Relaxed structures: Ba2HgAs2

Biaxial strain was applied to Ba2HgAs2 in the (001) plane. Positive strain is tensile. Indices refer to the conventional cell of the ordered crystal (Cmc21). The atoms and the rest of the lattice relaxed, so that the only stress is the imposed one.

Ba2HgAs2 (Cmc21), relaxed in HSE06 (VASP):
{"group": "Cmc2_1", "cell": {"a": 4.607, "b": 17.474, "c": 8.112}, "sites": [["As", "4a", 0, 0.172, 0.2704], ["As", "4a", 0, 0.438, 0.2055], ["Ba", "4a", 0, 0.0361, 0.0055], ["Ba", "4a", 0, 0.2042, 0.6621], ["Hg", "4a", 0, 0.4037, 0.8551]]}

Ba2HgAs2 (Cmc21), -0.8% biaxial strain in the (001) plane, relaxed in HSE06 (VASP):
{"group": "Cmc2_1", "cell": {"a": 4.569, "b": 17.357, "c": 8.174}, "sites": [["As", "4a", 0, 0.1725, 0.2272], ["As", "4a", 0, 0.4385, 0.2945], ["Ba", "4a", 0, 0.0375, 0.494], ["Ba", "4a", 0, 0.2039, 0.8394], ["Hg", "4a", 0, 0.4046, 0.6462]]}

Ba2HgAs2 (Cmc21), -0.8% biaxial strain in the (001) plane, relaxed in PBEsol (VASP):
{"group": "Cmc2_1", "cell": {"a": 4.534, "b": 17.042, "c": 8.072}, "sites": [["As", "4a", 0, 0.1738, 0.2725], ["As", "4a", 0, 0.4379, 0.2064], ["Ba", "4a", 0, 0.038, 0.0054], ["Ba", "4a", 0, 0.2044, 0.6609], ["Hg", "4a", 0, 0.4053, 0.8533]]}

Ba2HgAs2 (Cmc21), -0.8% biaxial strain in the (001) plane, relaxed in r2SCAN (VASP):
{"group": "Cmc2_1", "cell": {"a": 4.584, "b": 17.432, "c": 8.167}, "sites": [["As", "4a", 0, 0.1727, 0.2707], ["As", "4a", 0, 0.4376, 0.207], ["Ba", "4a", 0, 0.0366, 0.0059], ["Ba", "4a", 0, 0.2039, 0.6609], ["Hg", "4a", 0, 0.4039, 0.8542]]}

Ba2HgAs2 (Cmc21), -1.6% biaxial strain in the (001) plane, relaxed in HSE06 (VASP):
{"group": "Cmc2_1", "cell": {"a": 4.532, "b": 17.217, "c": 8.242}, "sites": [["As", "4a", 0, 0.1733, 0.2754], ["As", "4a", 0, 0.439, 0.2056], ["Ba", "4a", 0, 0.039, 0.0065], ["Ba", "4a", 0, 0.2035, 0.6591], ["Hg", "4a", 0, 0.4054, 0.8521]]}

Ba2HgAs2 (Cmc21), -1.6% biaxial strain in the (001) plane, relaxed in PBEsol (VASP):
{"group": "Cmc2_1", "cell": {"a": 4.498, "b": 16.904, "c": 8.141}, "sites": [["As", "4a", 0, 0.1745, 0.2749], ["As", "4a", 0, 0.4384, 0.2057], ["Ba", "4a", 0, 0.0396, 0.0056], ["Ba", "4a", 0, 0.204, 0.659], ["Hg", "4a", 0, 0.4057, 0.8533]]}

Ba2HgAs2 (Cmc21), -1.6% biaxial strain in the (001) plane, relaxed in r2SCAN (VASP):
{"group": "Cmc2_1", "cell": {"a": 4.547, "b": 17.291, "c": 8.239}, "sites": [["As", "4a", 0, 0.1733, 0.2735], ["As", "4a", 0, 0.4381, 0.2069], ["Ba", "4a", 0, 0.0381, 0.0064], ["Ba", "4a", 0, 0.2035, 0.6592], ["Hg", "4a", 0, 0.4048, 0.8526]]}

Ba2HgAs2 (Cmc21), -2.4% biaxial strain in the (001) plane, relaxed in HSE06 (VASP):
{"group": "Cmc2_1", "cell": {"a": 4.495, "b": 17.078, "c": 8.316}, "sites": [["As", "4a", 0, 0.1741, 0.278], ["As", "4a", 0, 0.4395, 0.2059], ["Ba", "4a", 0, 0.0404, 0.0071], ["Ba", "4a", 0, 0.203, 0.6576], ["Hg", "4a", 0, 0.4062, 0.85]]}

Ba2HgAs2 (Cmc21), -2.4% biaxial strain in the (001) plane, relaxed in PBEsol (VASP):
{"group": "Cmc2_1", "cell": {"a": 4.461, "b": 16.767, "c": 8.209}, "sites": [["As", "4a", 0, 0.1753, 0.2228], ["As", "4a", 0, 0.4389, 0.2949], ["Ba", "4a", 0, 0.0414, 0.4943], ["Ba", "4a", 0, 0.2036, 0.8428], ["Hg", "4a", 0, 0.4061, 0.6466]]}

Ba2HgAs2 (Cmc21), -2.4% biaxial strain in the (001) plane, relaxed in r2SCAN (VASP):
{"group": "Cmc2_1", "cell": {"a": 4.51, "b": 17.151, "c": 8.323}, "sites": [["As", "4a", 0, 0.1741, 0.2766], ["As", "4a", 0, 0.4387, 0.2076], ["Ba", "4a", 0, 0.0396, 0.0072], ["Ba", "4a", 0, 0.2029, 0.6577], ["Hg", "4a", 0, 0.4059, 0.8495]]}

Ba2HgAs2 (Cmc21), -2.4% biaxial strain in the (001) plane, other dimensions held, relaxed in HSE06 (VASP):
{"group": "Cmc2_1", "cell": {"a": 4.495, "b": 17.078, "c": 8.105}, "sites": [["As", "4a", 0, 0.1741, 0.2737], ["As", "4a", 0, 0.439, 0.2053], ["Ba", "4a", 0, 0.0397, 0.0051], ["Ba", "4a", 0, 0.2036, 0.6611], ["Hg", "4a", 0, 0.4049, 0.8535]]}

Ba2HgAs2 (Cmc21), -2.4% biaxial strain in the (001) plane, other dimensions held, relaxed in PBEsol (VASP):
{"group": "Cmc2_1", "cell": {"a": 4.461, "b": 16.767, "c": 8.004}, "sites": [["As", "4a", 0, 0.1755, 0.2266], ["As", "4a", 0, 0.4385, 0.2943], ["Ba", "4a", 0, 0.0403, 0.4956], ["Ba", "4a", 0, 0.2038, 0.8386], ["Hg", "4a", 0, 0.4052, 0.6463]]}

Ba2HgAs2 (Cmc21), -2.4% biaxial strain in the (001) plane, other dimensions held, relaxed in r2SCAN (VASP):
{"group": "Cmc2_1", "cell": {"a": 4.51, "b": 17.151, "c": 8.095}, "sites": [["As", "4a", 0, 0.1743, 0.2718], ["As", "4a", 0, 0.4382, 0.2066], ["Ba", "4a", 0, 0.0388, 0.0051], ["Ba", "4a", 0, 0.2035, 0.6615], ["Hg", "4a", 0, 0.4044, 0.8536]]}
